AgCu2CrO4 (C2/c)

The starting structure is that of Ag3VO4 (C2/c), with V replaced by Cr, and the Ag on one of its sites replaced by Cu.

Method
VASP relaxed the atoms and the lattice in PBE+U, with PBE PAW potentials (O, Cr_pv, Cu, Ag), a 520 eV cutoff, Gaussian smearing of 0.05 eV, U = 3.7 eV on Cr d and 6×6×3 k-points along the computed cell's own vectors. r2SCAN was run once at that geometry, with no U, from the same starting spins. Its potential for Cr has the 3p shell in the core. The spins are collinear and spin–orbit coupling is left out, so no moment has an orbital part. An atom's moment is the part within a sphere round it, so the atoms' moments needn't add up to the cell's. In a test, such moments on V to Ni lay typically 0.2 to 0.4 μB from measured ordered moments. In a test, a search of spin orders like the one below ended with antiparallel spins for three in four known antiferromagnets, and with parallel ones for seven in eight ferromagnets.

Computing times, on virtual CPUs of a shared server
Method | k-points | Work | Runs | Total CPU time
PBE+U (VASP) | 6×6×3 | 1 cell of 16 atoms, relaxed | 6 | 3.9 h
r2SCAN (VASP) | 6×6×3 | 1 cell of 16 atoms, fixed geometry | 1 | 1.7 h
A total includes any relaxation, mostly from another method's geometry, and further runs for band edges, spin states, other properties or references, whose cells and meshes can differ.

In a metal, r2SCAN tends to overstate moments. The PBE+U formation energy is against the pure elements, each relaxed by the same method but with no U on Cr. It includes the fitted corrections of Wang et al. (2021) that the Materials Project uses: −0.687 eV for each O and −1.999 eV for each Cr. In a test on known compounds, such values lay typically 0.05 eV per atom from measured enthalpies, and over 0.18 in one case of ten. It doesn't show whether the crystal is stable against other compounds.

Structure
The crystal is monoclinic (C2/c). Its 16-atom cell in fractional coordinates:
a, b, c = 5.528, 5.528, 9.84 Å; α, β, γ = 115.5°, 115.5°, 51.57°
O 0.6173 0.0953 0.7719
O 0.9047 0.3827 0.7281
O 0.3827 0.9047 0.2281
O 0.0953 0.6173 0.2719
O 0.5586 0.2384 0.0869
O 0.4414 0.7616 0.9131
O 0.7616 0.4414 0.4131
O 0.2384 0.5586 0.5869
Cr 0.435 0.565 0.25
Cr 0.565 0.435 0.75
Cu 0.7697 0.7012 0.0928
Cu 0.7012 0.7697 0.5928
Cu 0.2303 0.2988 0.9072
Cu 0.2988 0.2303 0.4072
Ag 0 0 0
Ag 0 0 0.5

Spin moments in μB, in the same order of atoms:
PBE+U: −0.11 −0.11 −0.11 −0.11 −0.10 −0.10 −0.10 −0.10 1.97 1.97 −0.23 −0.23 −0.23 −0.23 −0.10 −0.10
r2SCAN: −0.08 −0.08 −0.08 −0.08 −0.06 −0.06 −0.06 −0.06 1.68 1.68 −0.21 −0.21 −0.21 −0.21 −0.06 −0.06

Results
Net spin moment of the 16-atom cell: PBE+U gives 2.00 μB, r2SCAN gives 2.00 μB
Formation energy: PBE+U gives −1.084 eV/atom
Volume: PBE+U gives 12.93 Å³ per atom

In PBE+U the state given has parallel spins, and no gap or one of under 0.1 eV. Its spins started with sizes of 4 μB on Cr and 1 μB on Cu. The crystal was first relaxed from a start with parallel spins, and one other pattern of signs was then tried at that geometry. The first state is the one given. The other had antiparallel spins that cancel, and lay 103 meV per atom of Cr above it. An order that wasn't tried may lie lower. The relaxation kept the symmetry of the atoms and their starting spins. Any distortions of under 0.02 Å were then averaged out.